Crystal record: Ge4P7N (R3)

This crystal was modelled from GeN2 (Pa-3) by replacing 87.5% of the N by P in an ordered pattern.

Method
r2SCAN: meta-GGA DFT (VASP), gave the structure
PBEsol: plane-wave DFT (VASP), relaxed for itself
TASK: meta-GGA DFT (VASP), at the r2SCAN geometry
WC: plane-wave DFT with the Wu-Cohen GGA (Quantum ESPRESSO), at the r2SCAN geometry

Computing times, on virtual CPUs of a shared Intel Xeon server
Method | k-points | One run
r2SCAN (VASP) | 7×7×7 | not given
r2SCAN (GPAW) | 7×7×7 | 5.3 min on 8 CPUs
PBEsol (VASP) | 7×7×7 | not given
WC (Quantum ESPRESSO) | 7×7×7 | not given
TASK (VASP) | 7×7×7 | not given
HSE06 (VASP) | 4×4×4 | not given
One run is the wall time to compute the 12-atom cell from scratch, at fixed geometry with those k-points, plus any analysis of its bands, orbitals and charges, which differs between methods.

A machine-learned potential finds that this structure, once disturbed, distorts and gains at least 16 meV per atom. The formation energy's elemental references include orthorhombic P. TASK is a meta-GGA for band gaps, whose exchange depends strongly on the kinetic energy density, with LDA correlation. The density of states is a broadened average over interpolated bands, and can be 20% or more from the value at the Fermi level itself.

Properties
Formation energy (eV/atom): r2SCAN gives 0.170, PBEsol gives 0.095
Volume per atom (Å³): r2SCAN gives 16.57, PBEsol gives 16.31
Density of states within 0.4 eV of E_F (states/eV per atom): r2SCAN gives 0.23, PBEsol gives 0.26, TASK gives 0.19, WC gives 0.27

It has no band gap in r2SCAN, and the states at the Fermi level are mainly P p and Ge s.

Stability
In r2SCAN it is unstable against its elements.

Structure
{"space_group": "R3 (No. 146, hexagonal axes)", "abc_angstrom": [8.242, 8.242, 10.14], "angles": [90, 90, 120], "sites": [["P", "3a", 0, 0, 0.4207], ["N", "3a", 0, 0, 0.5861], ["P", "9b", 0.4064, 0.0981, 0.2008], ["P", "9b", 0.2664, 0.2373, 0.1332], ["Ge", "3a", 0, 0, 0.0029], ["Ge", "9b", 0.1761, 0.3522, 0.3294]]}